Crystal record: Ag2AlBC2 (P-6m2)

Ag2AlBC2 was modelled from Li2GaBC2 (P-6m2; itself made from LiBC by substitution) by replacing Li by Na, then replacing Ga by Al, then replacing Na by Ag.

We optimised the atoms and lattice with plane-wave PBEsol in Quantum ESPRESSO, keeping the symmetry. For comparison we relaxed it with the machine-learned potential MACE-MPA-0.

Computing times, on virtual CPUs of a shared server
Method | k-points | One run
PBEsol (Quantum ESPRESSO) | 14×14×5 | 85 s on 2 CPUs
MACE-MPA-0 | n/a | under 1 s on 1 CPU
One run is the wall time to compute the 6-atom cell from scratch, at fixed geometry with those k-points, plus any analysis of its bands, orbitals and charges, which differs between methods.

A machine-learned potential finds that this structure, once disturbed, distorts and gains at least 283 meV per atom. The density of states is a broadened average over interpolated bands, and can be 20% or more from the value at the Fermi level itself. The formation energy's elemental references include diamond-cubic C.

The crystal is hexagonal (P-6m2). Its primitive cell in JSON:
{"lattice_angstrom": [[3.1075, 0.0, 0.0], [-1.5538, 2.6912, 0.0], [0.0, 0.0, 8.5377]], "species": ["Ag", "Ag", "B", "C", "C", "Al"], "fractional": [[0.6667, 0.3333, 0.7599], [0.6667, 0.3333, 0.2401], [0.0, 0.0, 0.0], [0.0, 0.0, 0.5], [0.3333, 0.6667, 0.0], [0.3333, 0.6667, 0.5]]}

Method | Formation energy (eV/atom) | Volume per atom (Å³) | Density of states at E_F (states/eV per atom)
PBEsol | 0.797 | 11.90 | 0.24
MACE-MPA-0 | 0.759 | 12.89 | n/a

It has no band gap in PBEsol.

At 0 K, MACE-MPA-0 finds it unstable, with imaginary vibration at the zone centre (down to 223i cm⁻¹). In PBEsol it is unstable against its elements.